Computed properties of Cu2Sc2SeSTe2 (C2)

Cu2Sc2SeSTe2 was modelled from CuGaSTe (I212121) by replacing 50% of the S by Se in an ordered pattern, then replacing Ga by Sc.

The geometry is from r2SCAN (500 eV cutoff) under symmetry constraints. Values from the hybrid HSE06 and PBEsol follow a separate relaxation.

Computing times, on virtual CPUs of a shared AMD EPYC server
Method | k-points | One run
r2SCAN | 6×6×6 | 2 min on 1 CPU
PBEsol | 6×6×6 | 77 s on 1 CPU
r2SCAN+D3(BJ)-ATM | 6×6×6 | 74 s on 1 CPU
HSE06 | 4×4×4 | 71 s on 2 CPUs
HISS | 4×4×4 | 93 s on 2 CPUs
One run is the wall time to compute the 8-atom cell from scratch, at fixed geometry with those k-points, plus any analysis of its bands, orbitals and charges, which differs between methods. Semilocal runs correct the energies, forces and stresses of HSE06 and HISS for a coarse k-mesh, and a single run's time leaves them out.

An atom moved by 0.8 Å as the cell relaxed, so its bonds may not be those that it was built with. The cell's proportions changed by 69% as it relaxed. Spin-orbit coupling is left out of the properties listed below, though the crystal holds Te. The formation energy's elemental references include the S8 molecule. The HSE06 k-mesh is coarse, which can put its gap about 0.1 eV off.

The crystal is monoclinic (C2). Its primitive cell in POSCAR format:
Cu2Sc2SeSTe2
1.0
-3.8093 2.1134 6.9535
2.5543 -2.1134 6.3082
3.8093 2.1134 -6.9535
Se S Cu Sc Te
1 1 2 2 2
Direct
0.9331 0.25 0.1831
0.392 0.75 0.142
0.783 0.1051 0.6817
0.5766 0.3949 0.1779
0.5701 0.6114 0.9517
0.3403 0.8886 0.4587
0.7253 0.5163 0.6959
0.1796 0.9837 0.7089

Band gap (eV): r2SCAN gives 0.00, HSE06 gives 0.44, PBEsol gives 0.00
Formation energy (eV/atom): r2SCAN gives −1.049, HSE06 gives −1.095, PBEsol gives −0.907
Volume per atom (Å³): r2SCAN gives 22.08, HSE06 gives 22.19, PBEsol gives 21.03
Bulk modulus (GPa): PBEsol gives 63

It has no band gap in r2SCAN. The hybrid HISS in a DFT program disagrees on the band gap, giving 0.71 eV.

At 0 K, r2SCAN finds no imaginary vibration at the zone centre.